Cubic Sn4Sb3As from first principles

Sn4Sb3As was derived from SnAs (Fm-3m) by replacing 75% of the As by Sb in an ordered pattern.

PBEsol: plane-wave DFT (VASP), gave the structure
PET-OMAD-S: machine-learned potential, relaxed for itself
PBE: plane-wave DFT (GPAW), relaxed for itself

Computing times, on virtual CPUs of a shared server
Method | k-points | One run
PBEsol (VASP) | 7×7×7 | not given
PBE (GPAW) | 7×7×7 | 2.5 min on 2 CPUs
SCAN (VASP) | 7×7×7 | not given
PET-OMAD-S | n/a | under 1 s on 1 CPU
One run is the wall time to compute the 8-atom cell from scratch, at fixed geometry with those k-points, plus any analysis of its bands, orbitals and charges, which differs between methods.

A machine-learned potential finds that this structure, once disturbed, distorts and gains at least 10 meV per atom. The density of states is a broadened average over interpolated bands, and can be 20% or more from the value at the Fermi level itself. In a related crystal, the density of states within 0.4 eV of E_F, shear modulus and Debye temperature from elasticity still moved on a denser k-mesh.

Property | PBEsol | PET-OMAD-S | PBE
Formation energy (eV/atom) | −0.021 | n/a | 0.019
Volume per atom (Å³) | 27.06 | 27.02 | 28.34
Bulk modulus (GPa) | 62 | 58 | n/a
Density of states within 0.4 eV of E_F (states/eV per atom) | 0.45 | n/a | 0.48
Shear modulus (GPa) | 27 | 27 | n/a
Debye temperature from elasticity (K) | 216 | 216 | n/a

It has no band gap in PBEsol.

At 0 K, PBEsol finds it unstable, with imaginary vibration at the zone centre (down to 57i cm⁻¹).

Cubic, Pm-3m (No. 221), with a = 6.005 Å
Sb 3d (0, 0, 1/2)
As 1b (1/2, 1/2, 1/2)
Sn 3c (0, 1/2, 1/2), 1a (0, 0, 0)